Crystal record: YRu2Ga2C (P4/mmm)

YRu2Ga2C was built from YRu2Zn2C (P4/mmm) by replacing Zn by Ga.

How was it computed?
We optimised the atoms and lattice with plane-wave r2SCAN, keeping the symmetry. For comparison we relaxed it with the hybrid HSE06.

Computing times, on virtual CPUs of a shared AMD EPYC server
Method | k-points | One run
r2SCAN | 10×10×7 | 40 s on 1 CPU
r2SCAN+SOC | 10×10×7 | 47 s on 2 CPUs
HSE06 | 8×8×6 | 37 s on 4 CPUs
One run is the wall time to compute the 6-atom cell from scratch, at fixed geometry with those k-points, plus any analysis of its bands, orbitals and charges, which differs between methods.

The formation energy's elemental references include diamond-cubic C. The plasma energy is the unscreened one, from the bands' slopes on the Fermi surface, which was sampled on a fine grid of its own, and not on the k-mesh. It is not the plasmon's energy, which is shifted by transitions between bands. Among metals that have been measured, Drude fits to optical data mostly come within 10% of such values for simple and noble metals. They are up to about 40% lower for transition metals and their compounds, and lower still for strongly correlated ones. The mean over directions is a root mean square. The product ρλ of resistivity and mean free path follows from the Fermi surface alone, which was sampled on a fine grid of its own, and not on the k-mesh. It assumes one mean free path λ for all electrons, and gives neither ρ nor λ by itself. The smaller it is, the less resistivity a thin film's or wire's surfaces add. As a guide to real films it is rough: among metals that have been measured, fits to resistivity against thickness match it for some, and are larger for most, at times tenfold. The mean over directions is a harmonic one. HSE06 tends to make a metal's bands too wide and its moments too large, so a GGA is often nearer to measurement.

Where are the atoms?
data_YRu2Ga2C
_symmetry_space_group_name_H-M 'P4/mmm'
_symmetry_Int_Tables_number 123
_cell_length_a 4.074
_cell_length_b 4.074
_cell_length_c 5.508
_cell_angle_alpha 90
_cell_angle_beta 90
_cell_angle_gamma 90
loop_
_atom_site_label
_atom_site_fract_x
_atom_site_fract_y
_atom_site_fract_z
C1 0 0 0.5
Ga1 0.5 0.5 0.2191
Y1 0 0 0
Ru1 0 0.5 0.5

What does the calculation predict?
Property | r2SCAN | HSE06
Formation energy (eV/atom) | −0.485 | −0.541
Volume per atom (Å³) | 15.23 | 15.14
Drude plasma energy (mean over directions), in eV | 4.14 | n/a
Resistivity times mean free path, ρλ (mean over directions), in 10⁻¹⁶ Ω m² | 13.2 | n/a

It has no band gap in r2SCAN, and the states at the Fermi level are mainly Ru d and Y d. It has none in HSE06 either.

What is known of its stability?
At 0 K, PBEsol in a DFT program finds an imaginary vibration in a supercell of 648 atoms, which may only come from too few k-points, though HSE06 finds no imaginary vibration at the zone centre.